Crystal record: Lu3ScAg4 (Im-3m)

Lu3ScAg4 was modelled from ScAg (Pm-3m) by replacing 75% of the Sc by Mg in an ordered pattern, then replacing Mg by Cd, then replacing Cd by Lu.

We optimised the atoms and lattice with plane-wave PBE in GPAW, keeping the symmetry. For comparison we relaxed it with the machine-learned potential PET-MAD-S 1.6.

Computing times, on virtual CPUs of a shared server
Method | k-points | One run
PBE (GPAW) | 8×8×8 | 2.7 min on 4 CPUs
revTPSS (VASP) | 8×8×8 | not given
PET-MAD-S 1.6 | n/a | under 1 s on 1 CPU
One run is the wall time to compute the 8-atom cell from scratch, at fixed geometry with those k-points, plus any analysis of its bands, orbitals and charges, which differs between methods.

The density of states is a broadened average over interpolated bands, and can be 20% or more from the value at the Fermi level itself.

data_Lu3ScAg4
_symmetry_space_group_name_H-M 'Im-3m'
_symmetry_Int_Tables_number 229
_cell_length_a 7.072
_cell_length_b 7.072
_cell_length_c 7.072
_cell_angle_alpha 90
_cell_angle_beta 90
_cell_angle_gamma 90
loop_
_atom_site_label
_atom_site_fract_x
_atom_site_fract_y
_atom_site_fract_z
Lu1 0 0 0.5
Sc1 0 0 0
Ag1 0.25 0.25 0.25

At 0 K, PET-MAD-S 1.6 finds no imaginary vibration in a supercell of 64 atoms.

Formation energy (eV/atom): PBE gives −0.314, PET-MAD-S 1.6 gives −0.306
Volume per atom (Å³): PBE gives 22.11, PET-MAD-S 1.6 gives 21.49
Bulk modulus (GPa): PET-MAD-S 1.6 gives 72
Density of states at E_F (states/eV per atom): PBE gives 0.60

It has no band gap in PBE.